Relaxed structures: CaPtGa6

In CaPtGa6, one Pt atom in 4 was replaced by Co or Pd. All runs used one cell of 32 atoms, in which the atoms and the lattice relaxed.

CaPtGa6 (P4/mmm), relaxed in r2SCAN+SOC:
{"group": "P4/mmm", "cell": {"a": 4.269, "c": 8.244}, "sites": [["Ca", "1a", 0, 0, 0], ["Ga", "2h", 0.5, 0.5, 0.1471], ["Ga", "4i", 0, 0.5, 0.3276], ["Pt", "1b", 0, 0, 0.5]]}

CaPtGa6 (P4/mmm), relaxed in HISS:
{"group": "P4/mmm", "cell": {"a": 4.281, "c": 8.207}, "sites": [["Ca", "1a", 0, 0, 0], ["Ga", "2h", 0.5, 0.5, 0.1479], ["Ga", "4i", 0, 0.5, 0.3292], ["Pt", "1b", 0, 0, 0.5]]}

CaPtGa6 (P4/mmm), relaxed in HSE06:
{"group": "P4/mmm", "cell": {"a": 4.297, "c": 8.276}, "sites": [["Ca", "1a", 0, 0, 0], ["Ga", "2h", 0.5, 0.5, 0.1474], ["Ga", "4i", 0, 0.5, 0.3291], ["Pt", "1b", 0, 0, 0.5]]}

Co substituting for Pt in CaPtGa6 (P4/mmm), 1 in 4, relaxed in r2SCAN:
{"group": "I4/mmm", "cell": {"a": 8.482, "c": 16.453}, "sites": [["Ca", "4d", 0, 0.5, 0.25], ["Ca", "4e", 0, 0, 0.2512], ["Co", "2a", 0, 0, 0], ["Ga", "16m", 0.2491, 0.2491, 0.1763], ["Ga", "16n", 0, 0.2374, 0.0823], ["Ga", "16n", 0, 0.2511, 0.4131], ["Pt", "2b", 0, 0, 0.5], ["Pt", "4c", 0, 0.5, 0]]}

Co substituting for Pt in CaPtGa6 (P4/mmm), 1 in 4, relaxed in PBEsol:
{"group": "I4/mmm", "cell": {"a": 8.424, "c": 16.486}, "sites": [["Ca", "4d", 0, 0.5, 0.25], ["Ca", "4e", 0, 0, 0.2513], ["Co", "2a", 0, 0, 0], ["Ga", "16m", 0.2488, 0.2488, 0.1768], ["Ga", "16n", 0, 0.2378, 0.0824], ["Ga", "16n", 0, 0.2512, 0.4127], ["Pt", "2b", 0, 0, 0.5], ["Pt", "4c", 0, 0.5, 0]]}

Co substituting for Pt in CaPtGa6 (P4/mmm), 1 in 4, relaxed in r2SCAN+SOC:
{"group": "I4/mmm", "cell": {"a": 8.469, "c": 16.479}, "sites": [["Ca", "4d", 0, 0.5, 0.25], ["Ca", "4e", 0, 0, 0.2513], ["Co", "2a", 0, 0, 0], ["Ga", "16m", 0.2491, 0.2491, 0.1764], ["Ga", "16n", 0, 0.2375, 0.0823], ["Ga", "16n", 0, 0.2511, 0.4131], ["Pt", "2b", 0, 0, 0.5], ["Pt", "4c", 0, 0.5, 0]]}

Co substituting for Pt in CaPtGa6 (P4/mmm), 1 in 4, relaxed in HSE06:
{"group": "I4/mmm", "cell": {"a": 8.508, "c": 16.583}, "sites": [["Ca", "4d", 0, 0.5, 0.25], ["Ca", "4e", 0, 0, 0.2522], ["Co", "2a", 0, 0, 0], ["Ga", "16m", 0.2489, 0.2489, 0.1764], ["Ga", "16n", 0, 0.2372, 0.0816], ["Ga", "16n", 0, 0.2512, 0.4139], ["Pt", "2b", 0, 0, 0.5], ["Pt", "4c", 0, 0.5, 0]]}

Pd substituting for Pt in CaPtGa6 (P4/mmm), 1 in 4, relaxed in r2SCAN:
{"group": "I4/mmm", "cell": {"a": 8.576, "c": 16.362}, "sites": [["Ca", "4d", 0, 0.5, 0.25], ["Ca", "4e", 0, 0, 0.2489], ["Ga", "16m", 0.2497, 0.2497, 0.3241], ["Ga", "16n", 0, 0.2497, 0.086], ["Ga", "16n", 0, 0.25, 0.4138], ["Pd", "2a", 0, 0, 0], ["Pt", "2b", 0, 0, 0.5], ["Pt", "4c", 0, 0.5, 0]]}

Pd substituting for Pt in CaPtGa6 (P4/mmm), 1 in 4, relaxed in PBEsol:
{"group": "I4/mmm", "cell": {"a": 8.533, "c": 16.363}, "sites": [["Ca", "4d", 0, 0.5, 0.25], ["Ca", "4e", 0, 0, 0.2491], ["Ga", "16m", 0.2497, 0.2497, 0.3237], ["Ga", "16n", 0, 0.2494, 0.0862], ["Ga", "16n", 0, 0.25, 0.4136], ["Pd", "2a", 0, 0, 0], ["Pt", "2b", 0, 0, 0.5], ["Pt", "4c", 0, 0.5, 0]]}

Pd substituting for Pt in CaPtGa6 (P4/mmm), 1 in 4, relaxed in r2SCAN+SOC:
{"group": "I4/mmm", "cell": {"a": 8.549, "c": 16.43}, "sites": [["Ca", "4d", 0, 0.5, 0.25], ["Ca", "4e", 0, 0, 0.2491], ["Ga", "16m", 0.2497, 0.2497, 0.3238], ["Ga", "16n", 0, 0.2499, 0.0861], ["Ga", "16n", 0, 0.25, 0.4138], ["Pd", "2a", 0, 0, 0], ["Pt", "2b", 0, 0, 0.5], ["Pt", "4c", 0, 0.5, 0]]}

Pd substituting for Pt in CaPtGa6 (P4/mmm), 1 in 4, relaxed in HISS:
{"group": "I4/mmm", "cell": {"a": 8.569, "c": 16.373}, "sites": [["Ca", "4d", 0, 0.5, 0.25], ["Ca", "4e", 0, 0, 0.2491], ["Ga", "16m", 0.2497, 0.2497, 0.3242], ["Ga", "16n", 0, 0.2499, 0.4145], ["Ga", "16n", 0, 0.2501, 0.0854], ["Pd", "2a", 0, 0, 0], ["Pt", "2b", 0, 0, 0.5], ["Pt", "4c", 0, 0.5, 0]]}

Pd substituting for Pt in CaPtGa6 (P4/mmm), 1 in 4, relaxed in HSE06:
{"group": "I4/mmm", "cell": {"a": 8.602, "c": 16.509}, "sites": [["Ca", "4d", 0, 0.5, 0.25], ["Ca", "4e", 0, 0, 0.2492], ["Ga", "16m", 0.2497, 0.2497, 0.3239], ["Ga", "16n", 0, 0.2499, 0.4146], ["Ga", "16n", 0, 0.2499, 0.0853], ["Pd", "2a", 0, 0, 0], ["Pt", "2b", 0, 0, 0.5], ["Pt", "4c", 0, 0.5, 0]]}
